Relaxed structures: ZrO2

The amount of H in ZrO2 was varied, by putting it in place of one O atom (4-fold site) in cells of 24 and 12 atoms. In each cell the atoms and the lattice relaxed.

H substituting for O (4-fold site) in ZrO2 (Pca21), 6.25% H, spin-polarized, relaxed in r2SCAN (VASP):
24
Lattice="-0.0123 5.0644 5.0558 0.0532 -5.1175 5.1085 5.3135 -5.1249 0.0475" pbc="T T T"
O 1.406 -0.181 1.189
O 4.066 -4.946 1.313
O 3.39 -2.225 1.851
Zr 5.151 -6.299 2.547
Zr 2.471 -3.917 2.613
O 1.233 -0.232 3.814
O 3.872 -4.959 3.869
O 1.952 2.148 4.34
O 4.664 -7.326 4.401
O 1.986 -2.995 4.422
O 4.625 -2.216 4.412
Zr 0.169 -3.896 5.092
Zr 2.812 -1.224 5.119
Zr 0.169 1.189 5.07
Zr 2.915 -6.369 5.155
O 4.12 -4.942 6.411
O 1.424 -0.248 6.423
O 0.75 2.233 6.819
O 0.763 -2.932 6.939
O 3.394 -2.263 6.918
Zr 2.519 -3.961 7.621
Zr 5.173 -6.328 7.689
H 1.331 -0.346 8.934
O 3.925 -4.99 8.953

H substituting for O (4-fold site) in ZrO2 (Pca21), 6.25% H, spin-polarized, relaxed in PBEsol (Quantum ESPRESSO):
24
Lattice="-0.0145 5.0329 5.0223 0.0457 -5.0882 5.0771 5.2778 -5.0919 0.0436" pbc="T T T"
O 1.388 -0.193 1.18
O 4.028 -4.908 1.306
O 3.364 -2.209 1.831
Zr 5.113 -6.262 2.523
Zr 2.458 -3.896 2.583
O 3.854 -4.923 3.844
O 1.233 -0.239 3.791
O 1.933 2.137 4.31
O 4.635 -7.276 4.372
O 1.973 -2.989 4.393
O 4.594 -2.196 4.384
Zr 0.17 1.174 5.034
Zr 2.896 -6.324 5.112
Zr 0.165 -3.878 5.063
Zr 2.79 -1.218 5.077
O 4.081 -4.909 6.372
O 1.405 -0.257 6.386
O 0.737 2.2 6.788
O 0.744 -2.929 6.897
O 3.361 -2.246 6.875
Zr 5.127 -6.293 7.636
Zr 2.493 -3.944 7.567
O 3.899 -4.952 8.898
H 1.293 -0.292 8.87
